Relaxed structures: LiBaBi

In LiBaBi, a fraction x of the Bi atoms was replaced by Sb. Every composition used one cell of 12 atoms with 4 of these sites, and the atoms and the lattice relaxed.

Li4Ba4Bi3Sb (I4mm), relaxed in PBEsol (VASP):
{"group": "I4mm", "cell": {"a": 7.004, "c": 15.177}, "sites": [["Ba", "2a", 0, 0, 0.4064], ["Ba", "2a", 0, 0, 0.9076], ["Ba", "4b", 0, 0.5, 0.0939], ["Bi", "2a", 0, 0, 0.6444], ["Bi", "4b", 0, 0.5, 0.3558], ["Li", "8c", 0.247, 0.247, 0.2492], ["Sb", "2a", 0, 0, 0.1453]]}

Li4Ba4Bi3Sb (I4mm), relaxed in r2SCAN (VASP):
{"group": "I4mm", "cell": {"a": 7.103, "c": 15.379}, "sites": [["Ba", "2a", 0, 0, 0.4056], ["Ba", "2a", 0, 0, 0.9083], ["Ba", "4b", 0, 0.5, 0.0939], ["Bi", "2a", 0, 0, 0.644], ["Bi", "4b", 0, 0.5, 0.3555], ["Li", "8c", 0.2489, 0.2489, 0.2493], ["Sb", "2a", 0, 0, 0.1459]]}

Li2Ba2BiSb (Imma), relaxed in PBEsol (VASP):
{"group": "Imma", "cell": {"a": 6.974, "b": 6.976, "c": 15.118}, "sites": [["Ba", "4e", 0, 0.25, 0.4073], ["Ba", "4e", 0, 0.25, 0.9061], ["Bi", "4e", 0, 0.25, 0.1445], ["Li", "8g", 0.25, 0.0057, 0.75], ["Sb", "4e", 0, 0.25, 0.6454]]}

Li2Ba2BiSb (Imma), relaxed in r2SCAN (VASP):
{"group": "Imma", "cell": {"a": 7.075, "b": 7.076, "c": 15.317}, "sites": [["Ba", "4e", 0, 0.25, 0.343], ["Ba", "4e", 0, 0.25, 0.8439], ["Bi", "4e", 0, 0.25, 0.6054], ["Li", "8f", 0.2444, 0, 0], ["Sb", "4e", 0, 0.25, 0.1044]]}

Li4Ba4BiSb3 (I4mm), relaxed in PBEsol (VASP):
{"group": "I4mm", "cell": {"a": 6.946, "c": 15.059}, "sites": [["Ba", "2a", 0, 0, 0.0931], ["Ba", "2a", 0, 0, 0.5943], ["Ba", "4b", 0, 0.5, 0.4072], ["Bi", "2a", 0, 0, 0.3555], ["Li", "8c", 0.2473, 0.2473, 0.7493], ["Sb", "2a", 0, 0, 0.8546], ["Sb", "4b", 0, 0.5, 0.1455]]}

Li4Ba4BiSb3 (I4mm), relaxed in r2SCAN (VASP):
{"group": "I4mm", "cell": {"a": 7.049, "c": 15.256}, "sites": [["Ba", "2a", 0, 0, 0.0928], ["Ba", "2a", 0, 0, 0.5947], ["Ba", "4b", 0, 0.5, 0.407], ["Bi", "2a", 0, 0, 0.3557], ["Li", "8c", 0.2482, 0.2482, 0.7493], ["Sb", "2a", 0, 0, 0.8542], ["Sb", "4b", 0, 0.5, 0.1456]]}

LiBaSb (P4/nmm), relaxed in HSE06 (VASP):
{"group": "P4/nmm", "origin": 2, "cell": {"a": 4.944, "c": 7.589}, "sites": [["Ba", "2c", 0.25, 0.25, 0.6875], ["Li", "2a", 0.25, 0.75, 0], ["Sb", "2c", 0.25, 0.25, 0.2085]]}

LiBaSb (P4/nmm), relaxed in PBEsol (VASP):
{"group": "P4/nmm", "origin": 2, "cell": {"a": 4.89, "c": 7.502}, "sites": [["Ba", "2c", 0.25, 0.25, 0.6862], ["Li", "2a", 0.25, 0.75, 0], ["Sb", "2c", 0.25, 0.25, 0.2089]]}
